Monoclinic Zn5Ge from first principles

Zn5Ge was modelled from Pd5Ge (C2/m) by replacing Pd by Zn.

The DFT code relaxed the cell in PBEsol, with the DFT code's soft PAW datasets, plane waves to 420 eV, Gaussian smearing of 0.1 eV. A copy was also relaxed with the hybrid HSE06, the machine-learned potential PET-OMat-S and the hybrid HSE03.

Computing times, on virtual CPUs of a shared AMD EPYC server
Method | k-points | One run
PBEsol | 11×11×9 | 66 s on 1 CPU
HSE03 | 9×9×7 | 51 s on 6 CPUs
HSE06 | 9×9×7 | 53 s on 6 CPUs
PET-OMat-S | n/a | under 1 s on 1 CPU
One run is the wall time to compute the 6-atom cell from scratch, at fixed geometry with those k-points, plus any analysis of its bands, orbitals and charges, which differs between methods.

The cell's proportions changed by 33% as it relaxed. HSE06 tends to make a metal's bands too wide and its moments too large, so a GGA is often nearer to measurement. HSE03 tends to make a metal's bands too wide and its moments too large, so a GGA is often nearer to measurement. HSE03 is the screened hybrid HSE with about the range that was first printed for it, which is shorter than HSE06's. The density of states is a broadened average over interpolated bands, and can be 20% or more from the value at the Fermi level itself.

Monoclinic, C2/m (No. 12), with a = 8.440 Å, b = 3.854 Å, c = 5.919 Å, β = 110.7°
Ge 2c (0, 0, 1/2)
Zn 2a (0, 0, 0), 4i (0.662, 0, 0.319), 4i (0.329, 0, 0.156)

Property | PBEsol | HSE06 | PET-OMat-S | HSE03
Formation energy (eV/atom) | 0.084 | 0.101 | 0.073 | n/a
Volume per atom (Å³) | 15.01 | 15.99 | 16.05 | 16.05
Bulk modulus (GPa) | n/a | n/a | 62 | n/a
Density of states at E_F (states/eV per atom) | 0.28 | 0.25 | n/a | 0.26
Highest phonon at Γ (cm⁻¹) | 195 | 196 | 181 | n/a

It has no band gap in PBEsol, and the states at the Fermi level are mainly Zn p and Zn s. It has none in HSE03 or HSE06 either. r2SCAN in a DFT program has no result, as it relaxes the crystal to another structure.

At 0 K, PBEsol finds almost no stiffness against one strain, though HSE06 finds no imaginary vibration at the zone centre. In PBEsol it is unstable against its elements.